Orthorhombic K2LiP from first principles

This crystal was built from K2LiAs (C2221; itself made from K2AgAs by substitution) by replacing As by P.

How was it computed?
We optimised the atoms and lattice with plane-wave PBE in Quantum ESPRESSO, keeping the symmetry. We then ran G0W0@PBEsol (VASP) and the hybrid HSE06 (VASP) on the result. For comparison we relaxed it with the machine-learned potential PET-OMat-S.

Computing times, on virtual CPUs of a shared server
Method | k-points | One run
PBE (Quantum ESPRESSO) | 4×4×4 | 4.7 min on 2 CPUs
HSE06 (VASP) | 2×2×2 | not given
G0W0@PBEsol (VASP) | 2×2×2 | not given
PET-OMat-S | n/a | under 1 s on 1 CPU
One run is the wall time to compute the 8-atom cell from scratch, at fixed geometry with those k-points, plus any analysis of its bands, orbitals and charges, which differs between methods.

The G0W0@PBEsol gap is rough, as its k-mesh is coarse. The formation energy's elemental references include orthorhombic P.

Where are the atoms?
{"space_group": "Cmcm (No. 63)", "abc_angstrom": [9.92, 7.902, 5.871], "angles": [90, 90, 90], "sites": [["Li", "4b", 0, 0.5, 0], ["K", "8g", 0.3319, 0.3661, 0.25], ["P", "4c", 0, 0.2597, 0.25]]}

What is known of its stability?
At 0 K, PBE finds no imaginary vibration at the zone centre.

What does the calculation predict?
Property | Method and value
Band gap (eV) | PBE gives 0.92, G0W0@PBEsol gives 1.47, HSE06 gives 1.53
Formation energy (eV/atom) | PBE gives −0.398, PET-OMat-S gives −0.395
Volume per atom (Å³) | PBE gives 28.77, PET-OMat-S gives 29.04
Bulk modulus (GPa) | PET-OMat-S gives 18
Shear modulus (GPa) | PET-OMat-S gives 11

In PBE the gap is indirect; the valence edge is mainly P p; the conduction edge is mainly K s and P s. LDA in the program GPAW disagrees on the volume per atom, giving 26.19 Å³. Local-orbital LDA in the program SIESTA disagrees on the volume per atom, giving 26.23 Å³.